Relaxed structures: HfNb4C2N3

Biaxial strain was applied to HfNb4C2N3 in the (0001) plane. Positive strain is tensile. The atoms and the rest of the lattice relaxed, so that the only stress is the imposed one.

HfNb4C2N3 (R3m), -1.6% biaxial strain in the (0001) plane, relaxed in PBEsol (VASP):
{"group": "R3m", "cell": {"a": 3.083, "c": 39.043}, "sites": [["C", "3a", 0, 0, 0.4013], ["C", "3a", 0, 0, 0.599], ["Hf", "3a", 0, 0, 0.7008], ["N", "3a", 0, 0, 0.1998], ["N", "3a", 0, 0, 0.8012], ["N", "3a", 0, 0, 0.9992], ["Nb", "3a", 0, 0, 0.1003], ["Nb", "3a", 0, 0, 0.2975], ["Nb", "3a", 0, 0, 0.5], ["Nb", "3a", 0, 0, 0.901]]}

HfNb4C2N3 (R3m), -0.8% biaxial strain in the (0001) plane, relaxed in PBEsol (VASP):
{"group": "R3m", "cell": {"a": 3.108, "c": 38.777}, "sites": [["C", "3a", 0, 0, 0.401], ["C", "3a", 0, 0, 0.5987], ["Hf", "3a", 0, 0, 0.2992], ["N", "3a", 0, 0, 0.0008], ["N", "3a", 0, 0, 0.1987], ["N", "3a", 0, 0, 0.8004], ["Nb", "3a", 0, 0, 0.099], ["Nb", "3a", 0, 0, 0.5002], ["Nb", "3a", 0, 0, 0.7025], ["Nb", "3a", 0, 0, 0.8995]]}

HfNb4C2N3 (R3m), +0.8% biaxial strain in the (0001) plane, relaxed in PBEsol (VASP):
{"group": "R3m", "cell": {"a": 3.158, "c": 38.232}, "sites": [["C", "3a", 0, 0, 0.4011], ["C", "3a", 0, 0, 0.5985], ["Hf", "3a", 0, 0, 0.2993], ["N", "3a", 0, 0, 0.0007], ["N", "3a", 0, 0, 0.1985], ["N", "3a", 0, 0, 0.8007], ["Nb", "3a", 0, 0, 0.0991], ["Nb", "3a", 0, 0, 0.5005], ["Nb", "3a", 0, 0, 0.7026], ["Nb", "3a", 0, 0, 0.899]]}

HfNb4C2N3 (R3m), +1.6% biaxial strain in the (0001) plane, relaxed in PBEsol (VASP):
{"group": "R3m", "cell": {"a": 3.183, "c": 37.955}, "sites": [["C", "3a", 0, 0, 0.4011], ["C", "3a", 0, 0, 0.5985], ["Hf", "3a", 0, 0, 0.2993], ["N", "3a", 0, 0, 0.0006], ["N", "3a", 0, 0, 0.1983], ["N", "3a", 0, 0, 0.8009], ["Nb", "3a", 0, 0, 0.0991], ["Nb", "3a", 0, 0, 0.5007], ["Nb", "3a", 0, 0, 0.7027], ["Nb", "3a", 0, 0, 0.8988]]}

HfNb4C2N3 (R3m), +1.6% biaxial strain in the (0001) plane, other dimensions held, relaxed in PBEsol (VASP):
{"group": "R3m", "cell": {"a": 3.183, "c": 38.51}, "sites": [["C", "3a", 0, 0, 0.4011], ["C", "3a", 0, 0, 0.5985], ["Hf", "3a", 0, 0, 0.2992], ["N", "3a", 0, 0, 0.0006], ["N", "3a", 0, 0, 0.1984], ["N", "3a", 0, 0, 0.8008], ["Nb", "3a", 0, 0, 0.0989], ["Nb", "3a", 0, 0, 0.5006], ["Nb", "3a", 0, 0, 0.7028], ["Nb", "3a", 0, 0, 0.8991]]}
